Relaxed structures: TaC

The outermost plane of Ta on both faces of a (110) film of TaC was replaced by Ti, Nb or Hf. The film has 10 atoms in its cell. They relaxed, at the in-plane lattice that an earlier step gave it.

A (110) film of TaC, about 8 Å thick, with Hf for the outermost Ta, relaxed in PBEsol (VASP):
10
Lattice="3.1419 0 0 0 4.4433 0 0 0 19.3137" pbc="T T F"
C 1.571 0 6.57
Hf 1.571 2.222 6.579
Ta 0 0 8.011
C 0 2.222 8.057
C 1.571 0 9.657
Ta 1.571 2.222 9.657
Ta 0 0 11.303
C 0 2.222 11.257
C 1.571 0 12.743
Hf 1.571 2.222 12.735
